Relaxed structures from a DFT study of C on Cd's site in CdS (F-43m)

They can include metastable forms and reference structures, such as a clean host or a free molecule. Learned potentials proposed many of the starting structures, and made any amorphous part.

A periodic cell (CCd26S27, charge +2), relaxed in r2SCAN:
54
Lattice="-8.8163 0 8.8163 0 8.8163 8.8163 -8.8163 8.8163 0" pbc="T T T"
Cd -2.904 2.907 0.063
Cd -5.908 5.914 0.064
Cd -2.925 0.084 2.923
Cd -5.879 2.947 2.937
Cd -0.067 2.914 2.913
Cd -8.764 5.934 2.888
Cd -2.944 5.879 2.945
Cd -5.911 8.771 2.904
S -4.406 4.395 4.411
S -7.357 7.358 4.411
S -10.265 10.264 4.423
Cd -5.9 0.083 5.9
Cd -8.748 2.928 5.89
Cd -2.937 2.943 5.881
Cd -5.874 5.881 5.87
Cd -0.062 5.914 5.913
Cd -8.809 8.815 5.921
Cd -2.893 8.774 5.921
S -10.294 7.333 7.338
S -7.334 10.294 7.338
S -7.36 4.412 7.361
S -4.412 7.359 7.355
S -13.211 10.265 7.369
S -10.269 13.21 7.366
Cd -5.904 2.915 8.748
Cd -8.817 5.923 8.817
Cd -2.912 5.91 8.75
Cd -11.71 8.816 8.822
Cd -5.92 8.815 8.811
Cd -8.814 11.715 8.818
C -8.814 17.613 8.82
S -16.533 9.908 9.916
S -9.925 16.527 9.918
S -10.27 4.411 10.273
S -7.336 7.332 10.297
S -13.217 7.358 10.278
S -10.296 10.294 10.298
S -4.42 10.268 10.266
S -13.226 13.221 10.252
S -7.362 13.214 10.272
Cd -8.823 8.815 11.711
Cd -11.764 11.773 11.763
Cd -14.689 14.691 11.764
S -10.274 7.357 13.222
S -13.219 10.25 13.227
S -7.366 10.267 13.212
S -16.196 13.22 13.228
S -10.252 13.232 13.217
S -13.227 16.192 13.228
Cd -14.682 11.772 14.687
Cd -11.764 14.693 14.687
S -13.22 13.22 16.202
S -9.91 9.91 16.534
S -16.53 16.526 16.534

A periodic cell (CCd26S27), relaxed in r2SCAN:
54
Lattice="-8.8163 0 8.8163 0 8.8163 8.8163 -8.8163 8.8163 0" pbc="T T T"
Cd -2.849 2.851 0.051
C -0.167 0.131 0.173
Cd -8.78 6.002 2.846
Cd -5.984 8.769 2.83
Cd -2.886 0.035 2.887
Cd -0.043 2.855 2.854
Cd -5.934 3.001 2.981
Cd -2.983 5.933 2.981
S -7.4 7.408 4.436
S -4.46 4.461 4.463
S -10.346 10.342 4.452
Cd -8.741 2.881 5.941
Cd -2.982 3.002 5.935
Cd -5.922 5.94 5.917
Cd -8.883 8.896 5.917
Cd -2.832 8.761 5.977
S -10.315 7.34 7.338
S -13.265 10.254 7.333
S -7.345 10.321 7.347
S -10.261 13.278 7.343
S -7.403 4.442 7.399
S -4.437 7.407 7.398
Cd -5.951 2.885 8.744
Cd -2.847 6.004 8.776
Cd -11.779 8.824 8.818
Cd -8.821 11.796 8.822
Cd -8.885 5.931 8.883
Cd -5.918 8.896 8.881
S -16.64 9.981 9.989
S -10.026 16.622 10.035
S -13.177 13.187 10.18
S -10.332 4.443 10.337
S -13.263 7.322 10.25
S -7.334 7.336 10.313
S -10.269 10.267 10.27
S -4.451 10.339 10.349
S -7.339 13.278 10.262
Cd -11.747 11.743 11.743
Cd -14.647 14.637 11.71
Cd -8.818 8.82 11.772
S -16.113 13.087 13.103
S -13.12 16.094 13.123
S -13.176 10.158 13.181
S -10.183 13.184 13.179
S -10.246 7.319 13.263
S -7.327 10.248 13.261
Cd -14.631 11.703 14.635
Cd -17.467 14.641 14.638
Cd -11.71 14.637 14.649
Cd -14.644 17.476 14.644
S -13.095 13.083 16.12
S -16.082 16.085 16.084
S -9.979 9.979 16.645
Cd -14.636 14.641 17.468

A periodic cell (CCd26S27, atomic moments summing to 1 μB), relaxed in r2SCAN:
54
Lattice="-8.8163 0 8.8163 0 8.8163 8.8163 -8.8163 8.8163 0" pbc="T T T"
Cd -2.911 2.912 0.07
C -0.41 0.425 0.412
Cd -2.928 0.062 2.927
Cd -0.068 2.917 2.916
Cd -5.932 8.751 2.859
Cd -5.932 2.989 2.969
S -4.435 4.444 4.433
S -7.39 7.365 4.396
S -10.321 10.315 4.454
Cd -8.73 2.886 5.913
Cd -2.976 2.99 5.93
Cd -5.898 5.921 5.894
Cd -2.872 8.729 5.926
Cd -8.842 8.846 5.898
S -10.297 7.326 7.329
S -13.249 10.236 7.314
S -7.334 10.292 7.336
S -10.243 13.259 7.323
S -7.361 4.418 7.374
S -4.399 7.357 7.394
Cd -5.92 2.866 8.758
Cd -8.836 5.911 8.837
Cd -11.758 8.821 8.802
Cd -5.9 8.843 8.841
Cd -8.811 11.778 8.804
Cd -11.64 14.76 8.822
S -16.655 10.03 10.009
S -10.035 16.669 10.032
S -13.25 7.321 10.23
S -13.179 13.155 10.193
S -7.326 13.259 10.24
S -10.309 4.448 10.312
S -7.324 7.323 10.302
S -10.254 10.257 10.257
S -4.453 10.313 10.32
Cd -8.816 14.763 11.641
Cd -11.731 11.728 11.729
Cd -14.632 14.628 11.686
Cd -11.785 5.939 11.781
Cd -8.803 8.818 11.755
S -16.105 13.116 13.128
S -13.132 16.093 13.136
S -10.227 7.316 13.249
S -13.173 10.174 13.183
S -7.311 10.234 13.248
S -10.192 13.155 13.184
Cd -14.637 11.691 14.639
Cd -11.687 14.632 14.638
Cd -17.467 14.67 14.67
Cd -14.67 17.472 14.672
S -13.122 13.114 16.111
S -16.155 16.155 16.159
S -10.006 10.025 16.654
Cd -14.668 14.67 17.469

A periodic cell (CCd26S27, charge -2), relaxed in r2SCAN:
54
Lattice="-8.8163 0 8.8163 0 8.8163 8.8163 -8.8163 8.8163 0" pbc="T T T"
Cd -2.857 2.879 0.155
Cd -0.129 2.885 2.853
Cd -5.888 3.014 2.942
S -7.39 7.392 4.325
S -4.376 4.496 4.373
S -10.364 10.257 4.382
Cd -5.839 6.015 5.813
Cd -8.847 8.848 5.846
Cd -8.813 2.938 5.915
Cd -2.925 3.019 5.864
S -7.3 4.511 7.278
S -10.308 7.331 7.308
S -13.216 10.313 7.289
S -10.261 13.234 7.347
S -4.341 7.38 7.382
S -7.355 10.26 7.35
C -8.602 0.644 8.653
Cd -5.866 2.989 8.756
Cd -8.791 5.921 8.79
Cd -11.844 8.788 8.783
Cd -5.854 8.849 8.839
Cd -8.852 11.753 8.848
Cd -11.673 14.699 8.898
S -16.475 10.324 9.882
S -13.369 7.229 10.091
S -10.307 4.534 10.314
S -7.305 7.328 10.308
S -10.286 10.167 10.291
S -13.2 13.175 10.305
S -7.362 13.23 10.276
S -10.315 16.208 10.309
S -4.404 10.255 10.377
Cd -14.829 8.765 11.475
Cd -8.916 14.697 11.683
Cd -11.767 6.101 11.762
Cd -8.78 8.787 11.843
Cd -11.758 11.663 11.766
Cd -14.703 14.617 11.796
Cd -11.826 17.458 11.818
S -16.121 12.964 13.091
S -13.169 10.026 13.165
S -7.309 10.313 13.24
S -10.307 13.167 13.223
S -13.338 16.101 13.342
S -10.076 7.212 13.368
Cd -14.608 11.618 14.616
Cd -11.806 14.614 14.713
Cd -11.508 8.729 14.787
Cd -14.89 17.518 14.889
Cd -17.048 14.612 15.078
S -13.089 12.959 16.142
S -9.896 10.264 16.545
S -16.626 16.976 16.666
Cd -15.086 14.605 17.076

A periodic cell (CCd26S27, charge -1, atomic moments summing to 0.5 μB), relaxed in r2SCAN:
54
Lattice="-8.8163 0 8.8163 0 8.8163 8.8163 -8.8163 8.8163 0" pbc="T T T"
Cd -2.878 2.912 0.17
Cd -0.163 2.924 2.894
Cd -5.874 3.007 2.925
S -7.401 7.375 4.338
S -4.394 4.481 4.389
S -10.368 10.255 4.394
Cd -5.839 6.016 5.822
Cd -5.814 11.618 5.819
Cd -8.733 2.995 5.862
Cd -2.923 3.016 5.864
Cd -2.794 8.643 5.874
Cd -8.848 8.848 5.855
S -7.301 4.524 7.302
S -10.312 7.331 7.308
S -13.199 10.303 7.317
S -4.351 7.364 7.399
S -7.359 10.251 7.358
S -10.283 13.22 7.37
C -8.47 0.796 8.501
Cd -5.833 3.017 8.72
Cd -8.804 5.946 8.806
Cd -11.832 8.755 8.815
Cd -5.86 8.851 8.846
Cd -8.855 11.736 8.852
Cd -11.675 14.699 8.914
S -16.469 10.339 9.9
S -13.37 7.184 10.088
S -10.309 4.539 10.314
S -7.304 7.331 10.317
S -10.29 10.161 10.296
S -13.218 13.166 10.317
S -7.376 13.215 10.29
S -10.295 16.224 10.299
S -4.395 10.253 10.37
Cd -14.76 8.682 11.539
Cd -8.921 14.692 11.683
Cd -11.778 6.062 11.768
Cd -8.815 8.754 11.837
Cd -11.758 11.65 11.762
Cd -14.724 14.615 11.806
Cd -11.818 17.467 11.815
S -16.143 12.982 13.121
S -13.197 10.048 13.165
S -7.32 10.298 13.214
S -10.313 13.155 13.234
S -10.085 7.172 13.37
S -13.347 16.11 13.355
Cd -11.804 14.611 14.729
Cd -14.821 17.613 14.828
Cd -17.08 14.569 15.106
S -13.108 12.971 16.151
S -9.884 10.31 16.506
S -16.574 17.009 16.608
Cd -15.093 14.56 17.094

A periodic cell (CCd26S27, charge +1, atomic moments summing to 0.5 μB), relaxed in r2SCAN:
54
Lattice="-8.8163 0 8.8163 0 8.8163 8.8163 -8.8163 8.8163 0" pbc="T T T"
Cd -2.886 2.887 0.066
C -0.411 0.355 0.421
Cd -2.942 0.093 2.943
Cd -0.07 2.895 2.896
Cd -8.713 5.951 2.86
Cd -5.938 8.717 2.869
Cd -5.921 2.986 2.968
Cd -2.978 5.926 2.976
S -7.392 7.39 4.442
S -4.449 4.442 4.452
S -10.318 10.32 4.459
Cd -8.667 2.953 5.841
Cd -2.971 2.985 5.922
Cd -5.905 5.923 5.904
Cd -2.878 8.714 5.926
Cd -8.863 8.871 5.933
S -10.308 7.329 7.336
S -13.239 10.224 7.317
S -7.334 10.314 7.335
S -10.235 13.251 7.322
S -7.395 4.442 7.394
S -4.44 7.393 7.394
Cd -5.845 2.95 8.665
Cd -2.866 5.942 8.705
Cd -11.759 8.809 8.824
Cd -8.813 11.772 8.815
Cd -8.877 5.933 8.876
Cd -5.933 8.873 8.863
S -16.661 9.985 10.01
S -10.05 16.643 10.053
S -13.255 7.309 10.24
S -13.155 13.194 10.19
S -7.32 13.254 10.24
S -10.323 4.437 10.323
S -7.333 7.329 10.308
S -10.258 10.257 10.263
S -4.454 10.32 10.318
Cd -11.729 11.723 11.727
Cd -14.647 14.646 11.697
Cd -8.82 8.809 11.761
S -16.105 13.097 13.105
S -13.131 16.1 13.133
S -13.176 10.168 13.173
S -7.312 10.226 13.242
S -10.19 13.197 13.154
S -10.236 7.307 13.256
Cd -14.633 11.699 14.635
Cd -11.699 14.645 14.648
Cd -17.458 14.659 14.651
Cd -14.682 17.464 14.682
S -13.099 13.093 16.109
S -16.149 16.125 16.156
S -9.999 9.978 16.666
Cd -14.646 14.654 17.46

A periodic cell (CCd26S27, charge +2), relaxed in r2SCAN:
54
Lattice="-8.8163 0 8.8163 0 8.8163 8.8163 -8.8163 8.8163 0" pbc="T T T"
Cd -5.95 5.967 0.136
Cd -3.201 3.17 0.279
Cd -5.864 2.981 2.923
Cd -5.803 8.626 3.007
Cd -0.261 3.18 3.259
S -4.374 4.425 4.394
S -7.396 7.302 4.394
S -10.317 10.224 4.429
Cd -5.74 0.094 5.756
Cd -8.678 2.925 5.862
Cd -2.913 2.976 5.885
Cd -11.752 5.851 5.928
Cd -5.843 5.919 5.861
Cd -2.94 8.637 5.856
Cd -8.784 8.82 5.894
Cd -5.907 11.713 5.937
Cd -0.128 5.969 5.979
S -7.322 4.421 7.333
S -10.269 7.33 7.334
S -13.168 10.27 7.327
S -4.367 7.297 7.409
S -7.364 10.267 7.398
S -10.317 13.251 7.405
C -8.237 0.298 8.239
Cd -5.861 2.924 8.692
Cd -8.754 5.941 8.779
Cd -5.854 8.815 8.806
Cd -11.661 8.857 8.79
Cd -8.806 11.799 8.83
Cd -11.798 14.645 9.01
S -16.362 9.825 9.639
S -10.217 4.421 10.256
S -7.3 7.327 10.29
S -13.147 7.37 10.253
S -4.396 10.229 10.34
S -10.277 10.32 10.296
S -7.38 13.262 10.334
S -10.253 16.116 10.264
S -13.349 13.069 10.351
Cd -11.728 5.89 11.743
Cd -8.77 8.851 11.669
Cd -11.691 17.493 11.711
Cd -11.788 11.695 11.802
Cd -14.727 14.661 11.782
Cd -8.989 14.656 11.803
S -10.23 7.365 13.16
S -7.304 10.269 13.178
S -13.249 10.206 13.297
S -13.227 16.087 13.251
S -10.332 13.079 13.354
S -16.194 13.285 13.376
S -13.331 13.281 16.22
S -16.318 16.509 16.322
S -9.644 9.83 16.368

A periodic cell (CCd26S27, charge +2), relaxed in r2SCAN:
54
Lattice="-8.8163 0 8.8163 0 8.8163 8.8163 -8.8163 8.8163 0" pbc="T T T"
Cd -2.983 2.949 0.171
C -0.573 0.289 0.671
Cd -6.088 8.648 2.786
Cd -8.665 5.884 2.924
Cd -2.991 5.903 2.933
Cd -5.908 2.947 2.962
Cd -0.135 2.95 2.977
Cd -3.058 0.079 3.088
S -4.44 4.421 4.433
S -7.388 7.348 4.505
S -10.315 10.285 4.473
Cd -3.28 8.566 5.49
Cd -8.555 3.155 5.616
Cd -2.939 2.995 5.903
Cd -5.893 5.882 5.921
Cd -8.867 8.838 5.966
S -13.218 10.248 7.32
S -7.369 10.328 7.339
S -10.261 13.291 7.322
S -7.39 4.409 7.411
S -10.332 7.325 7.366
S -4.454 7.411 7.35
Cd -5.507 3.254 8.546
Cd -2.779 6.104 8.694
Cd -5.957 8.878 8.824
Cd -8.838 11.811 8.806
Cd -8.853 5.953 8.861
Cd -11.787 8.805 8.853
S -16.784 9.878 10.103
S -13.294 7.286 10.226
S -10.275 10.277 10.246
S -7.303 13.223 10.248
S -13.056 13.395 10.231
S -10.297 4.433 10.301
S -7.346 7.356 10.299
S -4.459 10.253 10.339
S -10.062 16.473 10.261
Cd -5.875 5.885 11.722
Cd -8.848 8.833 11.737
Cd -11.746 11.74 11.672
S -13.377 10.25 12.976
S -16.143 13.143 13.111
S -10.269 13.237 13.134
S -10.263 7.311 13.215
S -7.321 10.209 13.242
S -13.214 16.093 13.245
Cd -14.707 11.703 14.626
Cd -11.728 14.65 14.704
Cd -17.493 14.701 14.676
Cd -14.752 17.502 14.781
S -13.119 13.034 16.097
S -16.207 16.132 16.224
S -10.171 9.745 16.961
Cd -14.661 14.622 17.436

A periodic cell (CCd26S27, charge +1, atomic moments summing to 0.5 μB), relaxed in r2SCAN:
54
Lattice="-8.8163 0 8.8163 0 8.8163 8.8163 -8.8163 8.8163 0" pbc="T T T"
Cd -2.794 2.805 0.11
Cd -5.839 5.81 0.079
Cd -6.063 8.72 2.731
Cd -0.234 3.196 3.231
S -4.385 4.448 4.334
S -7.415 7.306 4.327
S -10.331 10.249 4.406
Cd -5.864 0.087 5.833
Cd -5.875 5.923 5.803
Cd -3.005 8.687 5.807
Cd -8.805 8.804 5.844
Cd -8.758 2.881 5.878
Cd -2.945 3.003 5.852
Cd -5.874 11.707 5.899
Cd -0.109 6.075 6.044
S -7.34 4.431 7.276
S -10.288 7.319 7.301
S -13.207 10.325 7.305
S -7.372 10.257 7.349
S -4.405 7.3 7.361
S -10.335 13.274 7.369
C -8.396 0.34 8.342
Cd -5.975 2.884 8.736
Cd -11.706 8.867 8.721
Cd -8.75 5.937 8.75
Cd -5.866 8.82 8.794
Cd -8.84 11.778 8.769
Cd -11.83 14.654 8.973
S -16.499 9.984 9.728
S -10.222 4.438 10.243
S -13.207 7.391 10.187
S -7.322 7.342 10.285
S -4.365 10.225 10.293
S -10.313 10.313 10.256
S -13.387 13.099 10.319
S -7.398 13.239 10.271
S -10.307 16.122 10.259
Cd -11.758 5.93 11.681
Cd -8.796 8.877 11.671
Cd -5.843 11.791 11.669
Cd -11.749 17.474 11.745
Cd -11.846 11.688 11.765
Cd -9.004 14.647 11.756
Cd -14.74 14.679 11.793
S -7.311 10.309 13.139
S -10.259 7.379 13.154
S -13.36 10.158 13.163
S -10.352 13.073 13.29
S -13.276 16.101 13.309
S -16.21 13.32 13.414
Cd -11.779 14.617 14.73
S -13.173 13.09 16.253
S -9.795 9.931 16.368
S -16.368 16.628 16.367

A periodic cell (CCd26S27), relaxed in r2SCAN:
54
Lattice="-8.8163 0 8.8163 0 8.8163 8.8163 -8.8163 8.8163 0" pbc="T T T"
Cd -3.314 3.24 0.287
Cd -3.103 5.822 2.802
Cd -11.623 8.754 2.908
Cd -6.01 8.912 2.979
Cd -8.76 11.791 3.068
S -4.493 4.396 4.382
S -7.382 7.318 4.47
S -10.335 10.314 4.456
Cd -5.636 0.252 5.74
Cd -2.985 8.64 5.784
Cd -8.607 2.879 5.904
Cd -2.947 3.034 5.871
Cd -11.727 5.892 5.923
Cd -5.908 5.876 5.928
Cd -8.861 8.828 5.884
Cd -6.002 11.784 5.886
Cd -0.284 6.097 6.017
S -7.321 4.366 7.437
S -4.398 7.294 7.396
S -10.316 7.368 7.411
S -7.406 10.287 7.389
S -13.181 10.42 7.417
S -10.382 13.263 7.42
S -15.933 8.203 7.795
Cd -8.844 5.869 8.822
Cd -5.911 8.792 8.775
Cd -8.885 11.795 8.821
Cd -11.799 8.86 8.866
Cd -14.783 11.674 9.021
Cd -11.769 14.73 9.023
S -10.29 4.358 10.29
S -7.342 7.309 10.284
S -13.352 7.408 10.275
S -4.425 10.213 10.302
S -10.33 10.334 10.328
S -7.416 13.297 10.258
S -10.194 16.191 10.258
S -16.328 10.286 10.375
S -13.283 13.21 10.417
Cd -8.864 8.783 11.682
Cd -5.929 11.8 11.654
Cd -8.94 14.726 11.817
Cd -11.799 11.76 11.866
Cd -14.766 14.691 11.863
S -10.425 7.272 12.982
S -7.312 10.25 13.104
S -13.195 16.162 13.252
S -13.262 10.281 13.352
S -10.255 13.107 13.396
S -16.309 13.403 13.435
C -8.647 8.03 15.907
S -9.631 9.419 15.852
S -13.355 13.314 16.169
Cd -14.88 14.846 17.586

A periodic cell (CCd26S27, charge -1, atomic moments summing to 0.5 μB), relaxed in r2SCAN:
54
Lattice="-8.8163 0 8.8163 0 8.8163 8.8163 -8.8163 8.8163 0" pbc="T T T"
Cd -3.233 3.125 0.311
Cd -3.014 5.879 2.901
Cd -8.8 11.509 2.892
Cd -5.894 3.001 2.975
Cd -6.024 8.88 3.004
Cd -11.808 8.721 3.212
Cd -8.907 5.788 3.277
S -4.405 4.415 4.465
S -7.287 7.298 4.605
S -10.322 10.315 4.577
Cd -0.058 5.712 5.681
Cd -5.92 0.128 5.992
Cd -11.783 5.826 6.026
Cd -8.831 8.799 5.962
Cd -5.924 11.714 5.959
Cd -11.787 11.812 6.02
Cd -8.678 2.738 6.102
Cd -5.793 5.865 6.067
S -10.227 13.246 7.399
S -7.265 4.331 7.484
S -10.309 7.321 7.466
S -4.281 7.353 7.456
S -7.352 10.247 7.479
S -13.261 10.34 7.472
C -0.505 8.074 7.6
Cd -2.053 6.645 8.56
Cd -8.781 5.833 8.851
Cd -11.803 8.838 8.891
Cd -5.835 8.754 8.876
Cd -8.842 11.766 8.907
Cd -6.196 14.907 8.898
Cd -14.652 11.778 9.184
S -16.235 10.123 10.181
S -10.273 4.349 10.343
S -13.338 7.365 10.317
S -13.032 13.351 10.271
S -7.313 7.281 10.351
S -4.422 10.208 10.438
S -10.325 10.296 10.369
S -7.434 13.277 10.402
S -10.142 16.259 10.775
Cd -8.814 8.795 11.739
Cd -11.806 11.846 11.832
Cd -14.589 14.603 11.769
S -10.325 7.305 13.146
S -7.328 10.277 13.183
S -16.145 13.086 13.158
S -13.239 10.279 13.296
S -13.349 16.099 13.463
S -10.293 13.021 13.557
Cd -11.729 8.824 14.686
S -16.529 16.327 16.023
S -9.875 9.727 16.285
S -13.417 13.286 16.323

A periodic cell (CCd26S27, charge -2), relaxed in r2SCAN:
54
Lattice="-8.8163 0 8.8163 0 8.8163 8.8163 -8.8163 8.8163 0" pbc="T T T"
Cd -5.872 5.856 0.046
Cd -3.046 5.786 2.845
S -4.518 4.396 4.393
S -7.381 7.365 4.445
S -10.353 10.345 4.42
Cd -5.818 0.296 5.767
Cd -2.96 3.043 5.875
Cd -5.991 5.841 5.921
Cd -8.883 8.858 5.862
Cd -2.828 8.747 6.005
S -7.452 4.362 7.376
S -4.491 7.315 7.374
S -10.342 7.39 7.376
S -7.41 10.325 7.358
S -13.211 10.445 7.406
S -10.369 13.301 7.377
S -15.682 7.973 7.834
Cd -11.815 8.882 8.849
Cd -5.861 8.906 8.824
Cd -8.895 11.827 8.808
Cd -6.047 2.911 8.945
Cd -8.848 5.904 8.851
Cd -11.815 14.757 8.955
S -4.338 10.451 10.144
S -10.345 4.371 10.236
S -13.268 7.4 10.329
S -7.385 7.445 10.301
S -10.343 10.36 10.323
S -7.413 13.266 10.299
S -10.329 16.205 10.32
S -16.272 10.259 10.377
S -13.315 13.223 10.368
Cd -2.956 8.897 11.652
Cd -5.961 11.708 11.719
Cd -8.816 2.984 11.752
Cd -5.949 5.947 11.79
Cd -14.742 8.93 11.804
Cd -8.863 8.904 11.82
Cd -8.93 14.776 11.78
Cd -11.803 11.818 11.869
S -10.436 7.33 13.046
S -13.286 16.295 13.21
S -7.543 10.46 13.343
S -10.288 13.249 13.306
S -16.235 13.311 13.303
S -13.18 10.25 13.37
Cd -8.94 6.005 14.67
Cd -14.723 11.794 14.7
Cd -11.821 14.767 14.658
Cd -9.381 11.62 15.218
C -8.43 7.704 15.971
S -13.274 13.283 16.155
S -9.541 8.866 16.386
Cd -11.438 11.67 17.167

A periodic cell (CCd26S27, charge -1, atomic moments summing to 0.5 μB), relaxed in r2SCAN:
54
Lattice="-8.8163 0 8.8163 0 8.8163 8.8163 -8.8163 8.8163 0" pbc="T T T"
Cd -3.302 3.244 0.275
Cd -3.096 5.847 2.808
Cd -11.616 8.762 2.883
Cd -5.982 8.925 2.966
S -4.484 4.39 4.36
S -7.377 7.322 4.446
S -10.327 10.323 4.435
Cd -14.504 8.939 5.84
Cd -2.944 3.033 5.864
Cd -5.939 5.835 5.905
Cd -11.718 5.87 5.89
Cd -2.914 8.733 5.853
Cd -8.86 8.828 5.865
Cd -5.993 11.813 5.882
Cd -0.262 6.183 6.002
S -7.372 4.301 7.363
S -4.416 7.276 7.351
S -10.312 7.362 7.391
S -7.401 10.293 7.372
S -13.159 10.43 7.406
S -10.357 13.27 7.379
S -15.939 8.222 7.816
Cd -8.818 5.842 8.771
Cd -5.898 8.78 8.751
Cd -8.886 11.809 8.81
Cd -11.791 8.873 8.854
Cd -14.781 11.685 8.978
Cd -11.75 14.741 8.972
S -10.288 4.381 10.286
S -7.346 7.302 10.258
S -13.329 7.419 10.271
S -4.431 10.22 10.287
S -10.314 10.337 10.323
S -7.394 13.284 10.256
S -10.187 16.169 10.267
S -16.301 10.333 10.405
S -13.266 13.216 10.387
Cd -8.84 8.788 11.699
Cd -5.956 11.764 11.689
Cd -14.743 14.703 11.841
Cd -8.938 14.693 11.818
Cd -17.565 11.83 11.891
Cd -11.785 11.776 11.863
S -10.457 7.331 12.976
S -7.294 10.205 13.14
S -13.166 16.166 13.227
S -13.252 10.296 13.359
S -10.221 13.08 13.407
S -16.299 13.442 13.432
Cd -8.771 11.451 14.822
C -8.698 8.032 15.936
S -9.737 9.429 16.12
S -13.362 13.344 16.185
Cd -14.928 14.913 17.583

A periodic cell (CCd26S27, charge +1, atomic moments summing to 0.5 μB), relaxed in r2SCAN:
54
Lattice="-8.8163 0 8.8163 0 8.8163 8.8163 -8.8163 8.8163 0" pbc="T T T"
Cd -5.992 6.003 0.078
Cd -3.088 3.086 0.197
Cd -5.965 8.713 2.846
Cd -5.851 2.984 2.925
Cd -0.169 3.089 3.113
S -4.345 4.438 4.37
S -7.385 7.299 4.383
S -10.291 10.235 4.4
Cd -5.789 0.076 5.811
Cd -5.831 5.915 5.846
Cd -2.899 2.982 5.868
Cd -11.757 5.848 5.909
Cd -8.779 8.815 5.874
Cd -5.872 11.697 5.894
Cd -8.765 2.83 5.974
Cd -0.061 6.003 6.016
Cd -2.833 8.711 5.977
S -7.293 4.4 7.309
S -10.262 7.324 7.324
S -13.163 10.297 7.322
S -4.364 7.296 7.403
S -7.353 10.268 7.381
S -10.294 13.252 7.391
C -8.34 0.308 8.367
Cd -8.721 5.92 8.744
Cd -5.944 2.838 8.769
Cd -5.851 8.811 8.803
Cd -11.67 8.861 8.775
Cd -8.801 11.793 8.829
Cd -11.805 14.628 8.995
S -16.436 9.918 9.773
S -10.213 4.444 10.239
S -13.171 7.382 10.233
S -7.301 7.324 10.29
S -4.381 10.236 10.319
S -10.274 10.311 10.298
S -13.343 13.051 10.348
S -7.365 13.258 10.321
S -10.251 16.08 10.269
Cd -11.718 5.945 11.736
Cd -8.752 8.865 11.694
Cd -11.679 17.504 11.695
Cd -11.807 11.668 11.825
Cd -8.98 14.627 11.823
Cd -14.706 14.658 11.777
S -10.211 7.38 13.193
S -7.302 10.301 13.194
S -13.227 16.108 13.246
S -13.261 10.13 13.279
S -16.195 13.258 13.344
S -10.329 13.052 13.366
S -13.313 13.256 16.22
S -16.325 16.604 16.349
S -9.759 9.908 16.471

A periodic cell (CCd63S64, charge +2), relaxed in r2SCAN:
128
Lattice="-11.755 0 11.755 0 11.755 11.755 -11.755 11.755 0" pbc="T T T"
Cd -8.87 8.865 0.15
Cd -3.138 3.096 0.263
Cd -8.84 5.905 2.94
Cd -5.858 8.802 2.964
Cd -8.781 11.55 3.01
Cd -0.272 3.101 3.144
S -4.407 4.409 4.402
S -7.367 7.364 4.419
S -10.371 10.251 4.409
S -13.28 13.168 4.429
Cd -8.799 2.972 5.832
Cd -2.971 2.936 5.905
Cd -5.878 5.889 5.872
Cd -8.85 8.822 5.891
Cd -2.975 8.799 5.851
Cd -11.766 11.756 5.918
Cd -5.914 11.773 5.922
Cd -8.863 14.673 5.93
Cd -11.741 17.671 5.953
S -7.349 4.406 7.343
S -13.255 10.266 7.345
S -10.317 7.341 7.353
S -4.425 7.361 7.363
S -7.379 10.287 7.375
S -16.181 13.201 7.35
S -10.33 13.221 7.393
S -13.247 16.174 7.359
Cd -8.745 0.104 8.731
Cd -11.632 2.955 8.778
Cd -5.84 2.973 8.794
Cd -14.695 5.875 8.839
Cd -8.786 5.922 8.786
Cd -2.945 5.905 8.838
Cd -11.771 8.832 8.816
Cd -5.891 8.826 8.845
Cd -2.981 11.56 8.806
Cd -14.686 11.755 8.816
Cd -17.652 8.81 8.853
Cd -0.165 8.851 8.853
Cd -8.854 11.747 8.851
Cd -11.802 14.712 8.851
Cd -5.923 14.669 8.861
Cd -8.851 17.635 8.855
S -10.281 4.441 10.274
S -7.353 7.343 10.314
S -13.244 7.358 10.286
S -16.162 10.278 10.279
S -10.317 10.279 10.312
S -19.061 13.215 10.264
S -13.256 13.226 10.308
S -7.395 13.222 10.326
S -16.174 16.18 10.303
S -10.32 16.169 10.317
S -4.409 10.25 10.367
S -13.271 19.135 10.352
C -11.251 0.383 11.229
Cd -8.79 2.952 11.624
Cd -11.726 5.946 11.72
Cd -17.567 11.781 11.741
Cd -5.955 17.672 11.737
Cd -14.7 8.831 11.768
Cd -8.823 8.829 11.765
Cd -11.776 11.77 11.77
Cd -5.921 11.754 11.759
Cd -14.704 14.716 11.775
Cd -8.855 14.712 11.799
Cd -17.686 17.588 11.79
Cd -11.782 17.644 11.776
Cd -14.711 20.567 11.943
S -22.298 12.852 12.622
S -13.21 4.473 13.207
S -16.187 7.347 13.207
S -10.291 7.356 13.24
S -19.049 10.307 13.205
S -13.244 10.296 13.239
S -7.349 10.265 13.248
S -16.175 13.245 13.247
S -19.191 16.08 13.242
S -13.253 16.181 13.25
S -7.361 16.174 13.242
S -13.182 22.072 13.177
S -10.313 13.226 13.251
S -4.429 13.168 13.271
S -16.238 19.031 13.286
S -10.353 19.135 13.262
Cd -14.723 5.938 14.719
Cd -8.845 5.872 14.691
Cd -11.775 8.828 14.694
Cd -14.71 11.764 14.704
Cd -8.82 11.753 14.677
Cd -17.683 14.655 14.724
Cd -11.779 14.714 14.7
Cd -5.905 14.689 14.717
Cd -17.675 20.536 14.744
Cd -11.939 20.568 14.7
Cd -14.666 23.374 14.663
Cd -14.757 17.581 14.755
S -13.211 7.346 16.185
S -16.194 10.318 16.188
S -10.282 10.276 16.154
S -19.197 13.188 16.162
S -13.253 13.244 16.169
S -7.355 13.201 16.172
S -16.227 16.102 16.224
S -22.069 16.152 16.187
S -10.306 16.18 16.166
S -13.285 19.034 16.23
S -19.156 19.061 16.207
S -16.198 22.007 16.193
Cd -8.861 8.807 17.645
Cd -11.75 11.774 17.557
Cd -17.653 23.481 17.644
Cd -14.73 14.654 17.68
Cd -17.674 17.607 17.671
Cd -11.79 17.59 17.678
Cd -14.747 20.536 17.667
S -13.214 10.303 19.04
S -10.274 13.216 19.048
S -19.14 22.013 19.131
S -16.15 13.182 19.205
S -19.147 16.147 19.151
S -13.246 16.086 19.18
S -16.212 19.065 19.151
S -22.087 19.18 19.209
S -16.186 16.153 22.067
S -19.211 19.185 22.086
S -12.647 12.857 22.276
S -22.28 22.468 22.255
